Relaxed structures: Zr2TiGeO8

In Zr2TiGeO8, one O atom in 32 (next to 1 Ge and 2 Zr) was replaced by N, P or S. All runs used one cell of 48 atoms, in which the atoms and the lattice relaxed.

N substituting for O (next to 1 Ge and 2 Zr) in Zr2TiGeO8 (Cmmm), 1 in 32, spin-polarized, relaxed in HSE06:
{"group": "Fmm2", "cell": {"a": 12.423, "b": 13.333, "c": 13.124}, "sites": [["Ge", "4a", 0, 0, 0.2484], ["Ge", "4a", 0, 0, 0.752], ["Ge", "8c", 0, 0.25, 0.0008], ["N", "4a", 0, 0, 0.6086], ["O", "4a", 0, 0, 0.1047], ["O", "4a", 0, 0, 0.3924], ["O", "4a", 0, 0, 0.8933], ["O", "8b", 0.25, 0.25, 0.148], ["O", "8b", 0.25, 0.25, 0.3537], ["O", "8c", 0, 0.2488, 0.6451], ["O", "8c", 0, 0.2494, 0.8564], ["O", "8d", 0.2464, 0, 0.8961], ["O", "8d", 0.2494, 0, 0.6008], ["O", "16e", 0.1205, 0.0916, 0.2497], ["O", "16e", 0.1207, 0.1576, 0.5005], ["O", "16e", 0.1215, 0.1587, 0.0011], ["O", "16e", 0.1244, 0.0927, 0.7512], ["Ti", "8b", 0.25, 0.25, 0.0011], ["Ti", "8d", 0.2435, 0, 0.7474], ["Zr", "8d", 0.1241, 0, 0.001], ["Zr", "8d", 0.1259, 0, 0.4928], ["Zr", "16e", 0.1241, 0.2467, 0.2509]]}

N substituting for O (next to 1 Ge and 2 Zr) in Zr2TiGeO8 (Cmmm), 1 in 32, spin-polarized, relaxed in PBEsol:
{"group": "Fmm2", "cell": {"a": 12.427, "b": 13.343, "c": 13.153}, "sites": [["Ge", "4a", 0, 0, 0.2484], ["Ge", "4a", 0, 0, 0.7509], ["Ge", "8c", 0, 0.2497, 0.001], ["N", "4a", 0, 0, 0.6079], ["O", "4a", 0, 0, 0.1044], ["O", "4a", 0, 0, 0.3928], ["O", "4a", 0, 0, 0.893], ["O", "8b", 0.25, 0.25, 0.1482], ["O", "8b", 0.25, 0.25, 0.3538], ["O", "8c", 0, 0.2493, 0.8563], ["O", "8c", 0, 0.2494, 0.6455], ["O", "8d", 0.2465, 0, 0.8959], ["O", "8d", 0.2496, 0, 0.6007], ["O", "16e", 0.1208, 0.1574, 0.5009], ["O", "16e", 0.121, 0.0919, 0.2497], ["O", "16e", 0.122, 0.1583, 0.001], ["O", "16e", 0.1247, 0.0933, 0.7507], ["Ti", "8b", 0.25, 0.25, 0.0013], ["Ti", "8d", 0.2448, 0, 0.7477], ["Zr", "8d", 0.1243, 0, 0.0005], ["Zr", "8d", 0.1256, 0, 0.4939], ["Zr", "16e", 0.1243, 0.2471, 0.251]]}

N substituting for O (next to 1 Ge and 2 Zr) in Zr2TiGeO8 (Cmmm), 1 in 32, spin-polarized, relaxed in r2SCAN:
{"group": "Fmm2", "cell": {"a": 12.46, "b": 13.364, "c": 13.163}, "sites": [["Ge", "4a", 0, 0, 0.2484], ["Ge", "4a", 0, 0, 0.7517], ["Ge", "8c", 0, 0.2499, 0.0009], ["N", "4a", 0, 0, 0.6087], ["O", "4a", 0, 0, 0.1052], ["O", "4a", 0, 0, 0.3919], ["O", "4a", 0, 0, 0.8928], ["O", "8b", 0.25, 0.25, 0.1481], ["O", "8b", 0.25, 0.25, 0.3538], ["O", "8c", 0, 0.2489, 0.6447], ["O", "8c", 0, 0.2493, 0.857], ["O", "8d", 0.2464, 0, 0.8959], ["O", "8d", 0.2494, 0, 0.6008], ["O", "16e", 0.1203, 0.0917, 0.2497], ["O", "16e", 0.1203, 0.1575, 0.5007], ["O", "16e", 0.1212, 0.1585, 0.0011], ["O", "16e", 0.124, 0.0929, 0.7511], ["Ti", "8b", 0.25, 0.25, 0.0012], ["Ti", "8d", 0.2439, 0, 0.7475], ["Zr", "8d", 0.124, 0, 0.0009], ["Zr", "8d", 0.1257, 0, 0.493], ["Zr", "16e", 0.124, 0.2468, 0.2509]]}

P substituting for O (next to 1 Ge and 2 Zr) in Zr2TiGeO8 (Cmmm), 1 in 32, spin-polarized, relaxed in HSE06:
{"group": "Fmm2", "cell": {"a": 12.534, "b": 13.327, "c": 13.3}, "sites": [["Ge", "4a", 0, 0, 0.2475], ["Ge", "4a", 0, 0, 0.7738], ["Ge", "8c", 0, 0.2496, 0.4991], ["O", "4a", 0, 0, 0.1091], ["O", "4a", 0, 0, 0.3876], ["O", "4a", 0, 0, 0.9045], ["O", "8b", 0.25, 0.25, 0.1472], ["O", "8b", 0.25, 0.25, 0.3528], ["O", "8c", 0, 0.2453, 0.6444], ["O", "8c", 0, 0.2475, 0.8545], ["O", "8d", 0.2335, 0, 0.8963], ["O", "8d", 0.2457, 0, 0.6002], ["O", "16e", 0.1202, 0.0911, 0.2521], ["O", "16e", 0.1205, 0.1591, 0.0035], ["O", "16e", 0.1223, 0.1577, 0.4937], ["O", "16e", 0.1291, 0.0944, 0.7567], ["P", "4a", 0, 0, 0.6115], ["Ti", "8b", 0.25, 0.25, 0.499], ["Ti", "8d", 0.2384, 0, 0.7446], ["Zr", "8d", 0.126, 0, 0.0112], ["Zr", "8d", 0.1318, 0, 0.472], ["Zr", "16e", 0.1245, 0.2457, 0.2498]]}

P substituting for O (next to 1 Ge and 2 Zr) in Zr2TiGeO8 (Cmmm), 1 in 32, spin-polarized, relaxed in PBEsol:
{"group": "Fmm2", "cell": {"a": 12.533, "b": 13.324, "c": 13.328}, "sites": [["Ge", "4a", 0, 0, 0.2263], ["Ge", "4a", 0, 0, 0.7524], ["Ge", "8c", 0, 0.2495, 0.5006], ["O", "4a", 0, 0, 0.0947], ["O", "4a", 0, 0, 0.6123], ["O", "4a", 0, 0, 0.8908], ["O", "8b", 0.25, 0.25, 0.1472], ["O", "8b", 0.25, 0.25, 0.3524], ["O", "8c", 0, 0.2455, 0.3551], ["O", "8c", 0, 0.2474, 0.1455], ["O", "8d", 0.232, 0, 0.1043], ["O", "8d", 0.2444, 0, 0.4], ["O", "16e", 0.1209, 0.1589, 0.9963], ["O", "16e", 0.1211, 0.0912, 0.7475], ["O", "16e", 0.1222, 0.1571, 0.5059], ["O", "16e", 0.129, 0.0947, 0.2444], ["P", "4a", 0, 0, 0.3894], ["Ti", "8b", 0.25, 0.25, 0.0006], ["Ti", "8d", 0.24, 0, 0.2559], ["Zr", "8d", 0.1263, 0, 0.9885], ["Zr", "8d", 0.1325, 0, 0.5288], ["Zr", "16e", 0.1248, 0.2464, 0.75]]}

P substituting for O (next to 1 Ge and 2 Zr) in Zr2TiGeO8 (Cmmm), 1 in 32, spin-polarized, relaxed in r2SCAN:
{"group": "Fmm2", "cell": {"a": 12.572, "b": 13.357, "c": 13.339}, "sites": [["Ge", "4a", 0, 0, 0.2475], ["Ge", "4a", 0, 0, 0.7735], ["Ge", "8c", 0, 0.2497, 0.4991], ["O", "4a", 0, 0, 0.1097], ["O", "4a", 0, 0, 0.387], ["O", "4a", 0, 0, 0.9043], ["O", "8b", 0.25, 0.25, 0.1473], ["O", "8b", 0.25, 0.25, 0.3527], ["O", "8c", 0, 0.2453, 0.644], ["O", "8c", 0, 0.2474, 0.855], ["O", "8d", 0.2331, 0, 0.8961], ["O", "8d", 0.2453, 0, 0.6004], ["O", "16e", 0.1201, 0.0911, 0.2523], ["O", "16e", 0.1202, 0.159, 0.0035], ["O", "16e", 0.1219, 0.1576, 0.4937], ["O", "16e", 0.1286, 0.0945, 0.7567], ["P", "4a", 0, 0, 0.6113], ["Ti", "8b", 0.25, 0.25, 0.4991], ["Ti", "8d", 0.239, 0, 0.7446], ["Zr", "8d", 0.1259, 0, 0.0113], ["Zr", "8d", 0.1318, 0, 0.4716], ["Zr", "16e", 0.1245, 0.2459, 0.2499]]}

S substituting for O (next to 1 Ge and 2 Zr) in Zr2TiGeO8 (Cmmm), 1 in 32, relaxed in HSE06:
{"group": "Fmm2", "cell": {"a": 12.473, "b": 13.334, "c": 13.299}, "sites": [["Ge", "4a", 0, 0, 0.248], ["Ge", "4a", 0, 0, 0.772], ["Ge", "8c", 0, 0.2495, 0.4987], ["O", "4a", 0, 0, 0.1092], ["O", "4a", 0, 0, 0.3885], ["O", "4a", 0, 0, 0.9047], ["O", "8b", 0.25, 0.25, 0.147], ["O", "8b", 0.25, 0.25, 0.3512], ["O", "8c", 0, 0.2464, 0.6435], ["O", "8c", 0, 0.2483, 0.8543], ["O", "8d", 0.2371, 0, 0.8971], ["O", "8d", 0.244, 0, 0.6013], ["O", "16e", 0.1207, 0.1584, 0.0027], ["O", "16e", 0.1211, 0.0911, 0.2513], ["O", "16e", 0.1236, 0.1589, 0.4925], ["O", "16e", 0.1255, 0.093, 0.7586], ["S", "4a", 0, 0, 0.6104], ["Ti", "8b", 0.25, 0.25, 0.4979], ["Ti", "8d", 0.2393, 0, 0.7461], ["Zr", "8d", 0.1257, 0, 0.0105], ["Zr", "8d", 0.1303, 0, 0.4772], ["Zr", "16e", 0.1243, 0.2464, 0.2492]]}

S substituting for O (next to 1 Ge and 2 Zr) in Zr2TiGeO8 (Cmmm), 1 in 32, relaxed in PBEsol:
{"group": "Fmm2", "cell": {"a": 12.476, "b": 13.334, "c": 13.33}, "sites": [["Ge", "4a", 0, 0, 0.2483], ["Ge", "4a", 0, 0, 0.7721], ["Ge", "8c", 0, 0.2494, 0.4987], ["O", "4a", 0, 0, 0.1095], ["O", "4a", 0, 0, 0.3886], ["O", "4a", 0, 0, 0.9055], ["O", "8b", 0.25, 0.25, 0.1471], ["O", "8b", 0.25, 0.25, 0.3511], ["O", "8c", 0, 0.2463, 0.6439], ["O", "8c", 0, 0.2484, 0.854], ["O", "8d", 0.2357, 0, 0.8971], ["O", "8d", 0.243, 0, 0.6011], ["O", "16e", 0.1211, 0.1582, 0.0029], ["O", "16e", 0.1219, 0.0912, 0.2516], ["O", "16e", 0.1238, 0.1583, 0.4924], ["O", "16e", 0.1256, 0.0934, 0.7582], ["S", "4a", 0, 0, 0.6099], ["Ti", "8b", 0.25, 0.25, 0.498], ["Ti", "8d", 0.2407, 0, 0.7459], ["Zr", "8d", 0.126, 0, 0.0111], ["Zr", "8d", 0.1309, 0, 0.4766], ["Zr", "16e", 0.1246, 0.2471, 0.2492]]}

S substituting for O (next to 1 Ge and 2 Zr) in Zr2TiGeO8 (Cmmm), 1 in 32, relaxed in r2SCAN:
{"group": "Fmm2", "cell": {"a": 12.512, "b": 13.364, "c": 13.339}, "sites": [["Ge", "4a", 0, 0, 0.2482], ["Ge", "4a", 0, 0, 0.772], ["Ge", "8c", 0, 0.2496, 0.4986], ["O", "4a", 0, 0, 0.1098], ["O", "4a", 0, 0, 0.388], ["O", "4a", 0, 0, 0.9046], ["O", "8b", 0.25, 0.25, 0.1469], ["O", "8b", 0.25, 0.25, 0.3511], ["O", "8c", 0, 0.2463, 0.643], ["O", "8c", 0, 0.2483, 0.8547], ["O", "8d", 0.2366, 0, 0.8971], ["O", "8d", 0.2437, 0, 0.6015], ["O", "16e", 0.1204, 0.1583, 0.0027], ["O", "16e", 0.121, 0.0911, 0.2514], ["O", "16e", 0.1233, 0.1587, 0.4923], ["O", "16e", 0.1251, 0.0932, 0.7588], ["S", "4a", 0, 0, 0.6104], ["Ti", "8b", 0.25, 0.25, 0.4979], ["Ti", "8d", 0.2398, 0, 0.7462], ["Zr", "8d", 0.1257, 0, 0.0108], ["Zr", "8d", 0.1304, 0, 0.4768], ["Zr", "16e", 0.1243, 0.2466, 0.2492]]}
